Computed properties of Mg2CuAl (Amm2)

Mg2CuAl was modelled from Sc2CuAl (Amm2) by replacing Sc by Mg.

How was it computed?
Structure relaxed by r2SCAN in a DFT program. Relaxed separately: the hybrid HSE06.

Computing times, on virtual CPUs of a shared Intel Xeon server
Method | k-points | One run
r2SCAN | 9×12×12 | 2.8 min on 1 CPU
r2SCAN+SOC | 9×12×12 | 2.5 min on 2 CPUs
HSE06 | 7×10×10 | 2.3 min on 4 CPUs
One run is the wall time to compute the 4-atom cell from scratch, at fixed geometry with those k-points, plus any analysis of its bands, orbitals and charges, which differs between methods.

The plasma energy is the unscreened one, from the bands' slopes on the Fermi surface, which was sampled on a fine grid of its own, and not on the k-mesh. It is not the plasmon's energy, which is shifted by transitions between bands. Among metals that have been measured, Drude fits to optical data mostly come within 10% of such values for simple and noble metals. They are up to about 40% lower for transition metals and their compounds, and lower still for strongly correlated ones. The mean over directions is a root mean square. The product ρλ of resistivity and mean free path follows from the Fermi surface alone, which was sampled on a fine grid of its own, and not on the k-mesh. It assumes one mean free path λ for all electrons, and gives neither ρ nor λ by itself. The smaller it is, the less resistivity a thin film's or wire's surfaces add. As a guide to real films it is rough: among metals that have been measured, fits to resistivity against thickness match it for some, and are larger for most, at times tenfold. The mean over directions is a harmonic one. HSE06 tends to make a metal's bands too wide and its moments too large, so a GGA is often nearer to measurement.

Where are the atoms?
data_Mg2CuAl
_symmetry_space_group_name_H-M 'Amm2'
_symmetry_Int_Tables_number 38
_cell_length_a 4.307
_cell_length_b 3.1
_cell_length_c 10.461
_cell_angle_alpha 90
_cell_angle_beta 90
_cell_angle_gamma 90
loop_
_atom_site_label
_atom_site_fract_x
_atom_site_fract_y
_atom_site_fract_z
Al1 0.5 0 0.5975
Mg1 0 0 0.9896
Mg2 0.5 0 0.3226
Cu1 0 0 0.7192

What is known of its stability?
At 0 K, PBEsol in a DFT program finds an imaginary vibration in a supercell of 192 atoms, which may only come from too few k-points, though HSE06 finds no imaginary vibration at the zone centre.

What does the calculation predict?
Method | Formation energy (eV/atom) | Volume per atom (Å³) | Drude plasma energy (mean over directions), in eV | Resistivity times mean free path, ρλ (mean over directions), in 10⁻¹⁶ Ω m²
r2SCAN | −0.043 | 17.46 | 6.76 | 11.2
HSE06 | −0.056 | 17.85 | n/a | n/a

It has no band gap in r2SCAN. It has none in HSE06 either.